Orthorhombic Pd3Ru from first principles

Pd3Ru was built from Ru (P63/mmc) by replacing 75% of the Ru by Pd in an ordered pattern.

Method
The geometry is from PBEsol (VASP, 450 eV cutoff) under symmetry constraints.

Computing times, on virtual CPUs of a shared server
Method | k-points | One run
PBEsol (VASP) | 13×13×13 | 3.1 min on 1 CPU
One run is the wall time to compute the 4-atom cell from scratch, at fixed geometry with those k-points, plus any analysis of its bands, orbitals and charges, which differs between methods.

The density of states is a broadened average over interpolated bands, and can be 20% or more from the value at the Fermi level itself. The plasma energy is the unscreened one, from the bands' slopes on the Fermi surface, which was sampled on a fine grid of its own, and not on the k-mesh. It is not the plasmon's energy, which is shifted by transitions between bands. Among metals that have been measured, Drude fits to optical data mostly come within 10% of such values for simple and noble metals. They are up to about 40% lower for transition metals and their compounds, and lower still for strongly correlated ones. The mean over directions is a root mean square. The product ρλ of resistivity and mean free path follows from the Fermi surface alone, which was sampled on a fine grid of its own, and not on the k-mesh. It assumes one mean free path λ for all electrons, and gives neither ρ nor λ by itself. The smaller it is, the less resistivity a thin film's or wire's surfaces add. As a guide to real films it is rough: among metals that have been measured, fits to resistivity against thickness match it for some, and are larger for most, at times tenfold. The mean over directions is a harmonic one.

Structure
The crystal is orthorhombic, Imm2 (No. 44), with a = 2.708 Å, b = 8.871 Å, c = 4.736 Å. Its sites are Pd 4d (0, 0.245, 0.667), 2a (0, 0, 0.329); Ru 2b (0, 1/2, 0.337).

Stability
In PBEsol it is unstable against its elements.

Properties
Property | PBEsol
Formation energy (eV/atom) | 0.172
Volume per atom (Å³) | 14.22
Drude plasma energy (mean over directions), in eV | 4.37
Resistivity times mean free path, ρλ (mean over directions), in 10⁻¹⁶ Ω m² | 7.98
Density of states within 0.4 eV of E_F (states/eV per atom) | 1.51

It has no band gap in PBEsol, and the states at the Fermi level are mainly Pd d and Ru d.